Ge4Bi2TaNbO12 (P1)

This crystal was modelled from Sn2BiNbO6 (R3; itself made from SnHfO3 by substitution) by replacing Sn by Ge, then replacing 50% of the Nb by Ta in an ordered pattern.

How was it computed?
The geometry is from rev-vdW-DF2 (VASP, 520 eV cutoff). Single-point runs followed with the hybrid HSE06 (VASP).

Computing times, on virtual CPUs of a shared Intel Xeon server
Method | k-points | One run
rev-vdW-DF2 (VASP) | 4×4×2 | 3.6 min on 6 CPUs
r2SCAN+rVV10 (VASP) | 4×4×2 | 6.3 min on 6 CPUs
TASK (VASP) | 4×4×2 | 4.2 min on 6 CPUs
HSE06 (VASP) | 2×2×1 | 5 min on 12 CPUs
One run is the wall time to compute the 20-atom cell from scratch, at fixed geometry with those k-points, plus any analysis of its bands, orbitals and charges, which differs between methods.

The cell's proportions changed by 33% as it relaxed. Spin-orbit coupling is left out of the properties listed below, though the crystal holds Bi.

Where are the atoms?
The crystal is triclinic (P1). Its primitive cell in extended XYZ format, in Å:
20
Lattice="2.68 4.7063 -0.7232 -3.3646 -2.1223 7.0114 8.1734 -4.8134 -0.432" pbc="T T T"
O 6.194 1.695 0.357
O 0.775 1.753 0.932
O 6.628 -1.349 0.538
O 1.2 -1.287 1.107
O 3.69 -2.551 5.118
O 0.941 2.219 4.975
O 9.236 -0.216 0.172
O 3.818 -0.176 0.752
O 4.022 -5.406 5.4
O 1.286 -0.644 5.254
O 6.314 -3.73 4.971
O 0.882 -3.662 5.544
Ta 4.787 -3.782 6.289
Nb 5.396 3.102 -0.863
Ge 5.641 0.144 1.484
Ge 0.204 0.206 2.059
Ge 7.268 -2.432 3.803
Ge 1.843 -2.385 4.376
Bi 4.743 -0.623 6.001
Bi 2.698 1.536 -0.43

What does the calculation predict?
Band gap (eV): rev-vdW-DF2 gives 1.91, HSE06 gives 2.76
Formation energy (eV/atom): rev-vdW-DF2 gives −1.778
Volume per atom (Å³): rev-vdW-DF2 gives 16.58
Harmonic-mean electron mass (m_e): rev-vdW-DF2 gives 1.414

In rev-vdW-DF2 the gap is indirect; the valence edge is mainly O p and Ge s. LMBJ in the program VASP has no result, as it failed a test of convergence. The hybrid M08-SO in the program VASP has no result, as it failed a test of convergence.